Relaxed structures: ZrTi4N5

One point defect at a time was put into ZrTi4N5: N vacancy (next to 6 Ti); Ti vacancy (site 1 of 2). The perfect cell has 30 atoms. Its lattice was held, and the atoms relaxed.

ZrTi4N5 (C2/m), relaxed in r2SCAN+D3(BJ):
{"group": "C2/m", "cell": {"a": 10.08, "b": 3.034, "c": 7.45, "beta": 119.44}, "sites": [["N", "2a", 0, 0, 0], ["N", "4i", 0.1061, 0.5, 0.3945], ["N", "4i", 0.2034, 0, 0.8079], ["Ti", "4i", 0.1014, 0.5, 0.9083], ["Ti", "4i", 0.1936, 0, 0.2904], ["Zr", "2c", 0, 0, 0.5]]}

A neutral Ti vacancy (site 1 of 2) in ZrTi4N5 (C2/m), 30-atom cell, relaxed in r2SCAN+D3(BJ):
29
Lattice="-5.04 -4.5512 -0.0017 -5.04 4.5512 -0.0017 3.6632 0 -6.4866" pbc="T T T"
N -1.421 -1.566 -6.465
N -1.421 1.566 -6.465
Ti -2.861 -3.102 -5.896
Ti -2.671 0 -5.923
Ti -2.861 3.102 -5.896
N -4.135 -1.514 -5.231
N 0.904 0 -5.166
N -4.135 1.514 -5.231
Ti -0.477 -1.471 -4.677
Ti -5.56 0 -4.661
Ti -0.477 1.471 -4.677
N -1.766 -3.04 -3.942
N -1.754 0 -3.929
N -1.766 3.04 -3.942
Zr -3.204 -1.5 -3.209
Zr -8.228 0 -3.162
Zr -3.204 1.5 -3.209
N -4.685 0 -2.67
N -4.652 -3.035 -2.559
N -4.652 3.035 -2.559
Ti -5.846 -1.468 -1.854
Ti -5.846 1.468 -1.854
Ti -0.924 0 -1.827
N -2.223 -1.586 -1.278
N -2.223 1.586 -1.278
N -7.306 0 -1.223
Ti -3.67 -2.946 -0.595
Ti -3.67 2.946 -0.595
N -0.01 0 -0.013
